Relaxed structures: La2W2O9

In La2W2O9, one W atom in 4 (5-fold site) was replaced by Hf or Bi. All runs used one cell of 26 atoms, in which the atoms and the lattice relaxed.

Hf substituting for W (5-fold site) in La2W2O9 (P-1), 1 in 4, spin-polarized, relaxed in HSE06:
26
Lattice="-7.0844 -0.0398 -0.0674 -0.8929 -2.5356 -6.8318 -0.6413 -7.464 -0.061" pbc="T T T"
O -5.819 -8.674 -6.632
O -2.51 -6.278 -6.182
O -6.378 -3.731 -6.229
O -8.259 -8.858 -5.381
W -3.395 -4.696 -5.439
La -3.633 -8.248 -5.17
La -7.357 -6.294 -5.153
O -4.162 -3.055 -4.957
W -6.162 -2.386 -5.049
O -4.66 -5.782 -4.764
O -1.906 -4.36 -4.512
O -5.962 -8.325 -4.213
O -6.468 -3.232 -3.472
O -2.075 -6.86 -3.423
O -2.678 -1.645 -2.881
O -6.906 -5.443 -2.812
O -3.785 -4.008 -1.952
W -2.439 -7.698 -1.904
O -4.465 -7.141 -1.81
La -1.457 -3.602 -1.845
La -4.96 -1.848 -1.768
Hf -5.201 -5.234 -1.612
O -0.341 -1.254 -1.606
O -2.199 -6.395 -0.683
O -6.206 -3.801 -0.654
O -2.658 -1.665 -0.38

Hf substituting for W (5-fold site) in La2W2O9 (P-1), 1 in 4, spin-polarized, relaxed in r2SCAN:
26
Lattice="-7.0905 -0.0064 -0.0576 -0.8724 -2.5213 -6.8337 -0.6067 -7.429 -0.061" pbc="T T T"
O -5.794 -8.617 -6.595
O -2.462 -6.218 -6.177
O -6.375 -3.738 -6.205
O -8.253 -8.802 -5.399
W -3.363 -4.644 -5.432
La -3.599 -8.18 -5.173
La -7.288 -6.173 -5.137
W -6.172 -2.341 -5.064
O -4.164 -3.019 -4.925
O -4.633 -5.754 -4.77
O -1.873 -4.289 -4.491
O -5.951 -8.251 -4.175
O -6.478 -3.18 -3.457
O -2.016 -6.813 -3.446
O -2.651 -1.64 -2.888
O -6.863 -5.402 -2.795
O -3.783 -3.998 -1.961
W -2.377 -7.648 -1.914
O -4.405 -7.109 -1.855
La -1.433 -3.647 -1.844
La -4.948 -1.841 -1.768
Hf -5.199 -5.223 -1.586
O -0.31 -1.236 -1.589
O -2.163 -6.298 -0.713
O -6.199 -3.763 -0.651
O -2.652 -1.613 -0.371

Hf substituting for W (5-fold site) in La2W2O9 (P-1), 1 in 4, spin-polarized, relaxed in r2SCAN+D3(BJ):
26
Lattice="-7.0715 0.0005 -0.0601 -0.8702 -2.5121 -6.8057 -0.5979 -7.397 -0.0636" pbc="T T T"
O -5.776 -8.58 -6.578
O -2.453 -6.186 -6.151
O -6.355 -3.736 -6.179
O -8.233 -8.767 -5.387
W -3.348 -4.617 -5.401
La -3.586 -8.139 -5.155
La -7.258 -6.141 -5.125
W -6.161 -2.332 -5.044
O -4.155 -2.996 -4.895
O -4.615 -5.726 -4.728
O -1.857 -4.254 -4.471
O -5.939 -8.207 -4.159
O -2.007 -6.779 -3.446
O -6.459 -3.176 -3.44
O -2.634 -1.636 -2.88
O -6.858 -5.39 -2.786
O -3.771 -3.978 -1.966
W -2.357 -7.61 -1.91
O -4.38 -7.078 -1.857
La -1.427 -3.642 -1.837
La -4.932 -1.832 -1.765
Hf -5.186 -5.203 -1.598
O -0.297 -1.221 -1.577
O -2.144 -6.246 -0.722
O -6.183 -3.747 -0.658
O -2.642 -1.592 -0.365

Bi substituting for W (5-fold site) in La2W2O9 (P-1), 1 in 4, spin-polarized, relaxed in HSE06:
26
Lattice="-7.0766 -0.0576 -0.0439 -0.8748 -2.4842 -6.7904 -0.6579 -7.5056 0.0095" pbc="T T T"
O -5.83 -8.528 -6.252
O -6.381 -3.759 -6.193
O -2.447 -6.204 -6.093
O -8.318 -8.936 -5.364
W -3.377 -4.64 -5.375
La -3.584 -8.205 -5.07
W -6.179 -2.356 -5.101
La -7.299 -6.158 -4.953
O -4.152 -2.999 -4.891
O -4.652 -5.727 -4.75
O -1.898 -4.321 -4.388
O -6.001 -8.194 -4.16
O -6.444 -3.03 -3.469
O -2.059 -6.939 -3.367
O -2.642 -1.7 -2.849
O -6.916 -5.63 -2.562
O -4.495 -7.233 -1.939
O -3.768 -4.11 -1.893
W -2.433 -7.773 -1.842
La -1.377 -3.681 -1.833
La -4.929 -1.922 -1.75
Bi -5.237 -5.4 -1.499
O -0.314 -1.249 -1.546
O -2.333 -6.463 -0.611
O -6.177 -3.794 -0.616
O -2.677 -1.665 -0.356

Bi substituting for W (5-fold site) in La2W2O9 (P-1), 1 in 4, spin-polarized, relaxed in PBEsol:
26
Lattice="-7.0677 -0.0657 -0.0499 -0.8827 -2.4636 -6.7337 -0.666 -7.4598 0.0158" pbc="T T T"
O -5.808 -8.455 -6.248
O -6.359 -3.665 -6.209
O -2.477 -6.192 -6.049
O -8.3 -8.778 -5.29
W -3.378 -4.62 -5.317
La -3.629 -8.129 -5.001
W -6.169 -2.316 -5.033
La -7.313 -6.239 -4.909
O -4.159 -2.972 -4.838
O -4.673 -5.706 -4.665
O -1.879 -4.299 -4.35
O -5.994 -8.192 -4.042
O -6.478 -3.086 -3.434
O -2.077 -6.869 -3.333
O -2.636 -1.7 -2.847
O -6.973 -5.661 -2.539
O -4.458 -7.215 -1.932
O -3.758 -4.055 -1.929
W -2.428 -7.724 -1.797
La -1.388 -3.661 -1.818
La -4.946 -1.898 -1.776
Bi -5.249 -5.352 -1.536
O -0.3 -1.273 -1.536
O -2.316 -6.405 -0.566
O -6.206 -3.744 -0.62
O -2.665 -1.655 -0.367

Bi substituting for W (5-fold site) in La2W2O9 (P-1), 1 in 4, spin-polarized, relaxed in r2SCAN:
26
Lattice="-7.1129 -0.0448 -0.0522 -0.8828 -2.4789 -6.7818 -0.6479 -7.474 0.0017" pbc="T T T"
O -5.828 -8.529 -6.292
O -6.4 -3.754 -6.192
O -2.468 -6.177 -6.091
O -8.353 -8.875 -5.394
W -3.395 -4.605 -5.357
La -3.608 -8.159 -5.06
W -6.231 -2.342 -5.084
La -7.32 -6.127 -4.972
O -4.196 -2.985 -4.833
O -4.673 -5.715 -4.725
O -1.898 -4.277 -4.389
O -6.043 -8.174 -4.152
O -6.524 -3.045 -3.459
O -2.043 -6.896 -3.385
O -2.624 -1.697 -2.844
O -6.968 -5.657 -2.564
O -4.469 -7.206 -1.99
O -3.787 -4.066 -1.927
W -2.406 -7.724 -1.845
La -1.394 -3.709 -1.817
La -4.96 -1.894 -1.777
Bi -5.26 -5.377 -1.538
O -0.294 -1.227 -1.519
O -2.324 -6.37 -0.64
O -6.215 -3.772 -0.632
O -2.687 -1.611 -0.342

Bi substituting for W (5-fold site) in La2W2O9 (P-1), 1 in 4, spin-polarized, relaxed in r2SCAN+D3(BJ):
26
Lattice="-7.0965 -0.0363 -0.059 -0.8847 -2.4666 -6.7504 -0.6377 -7.4365 0.0001" pbc="T T T"
O -5.81 -8.49 -6.274
O -6.38 -3.75 -6.167
O -2.464 -6.138 -6.063
O -8.342 -8.835 -5.395
W -3.387 -4.57 -5.325
W -6.231 -2.33 -5.067
La -3.6 -8.109 -5.034
La -7.293 -6.076 -4.964
O -4.196 -2.959 -4.79
O -4.662 -5.684 -4.69
O -1.888 -4.236 -4.369
O -6.043 -8.124 -4.136
O -2.026 -6.855 -3.383
O -6.525 -3.036 -3.444
O -2.599 -1.693 -2.832
O -6.956 -5.647 -2.553
O -4.442 -7.17 -2.003
O -3.776 -4.043 -1.935
W -2.381 -7.677 -1.838
La -1.39 -3.707 -1.804
La -4.944 -1.883 -1.784
Bi -5.243 -5.353 -1.546
O -0.278 -1.208 -1.499
O -2.312 -6.307 -0.65
O -6.197 -3.753 -0.639
O -2.679 -1.58 -0.336
